Relaxed structures: PbTiO3

In PbTiO3, every Ti atom was replaced by Zr or Hf. Each began in the structure of PbTiO3, and the atoms and the lattice relaxed within its symmetry.

PbHfO3 (I4/m), relaxed in PBE:
{"group": "I4/m", "cell": {"a": 13.384, "c": 3.974}, "sites": [["Hf", "8h", 0.0338, 0.355, 0], ["O", "8h", 0.0231, 0.3985, 0.5], ["O", "8h", 0.0542, 0.7598, 0], ["O", "8h", 0.1647, 0.2872, 0], ["Pb", "8h", 0.1466, 0.819, 0.5]]}
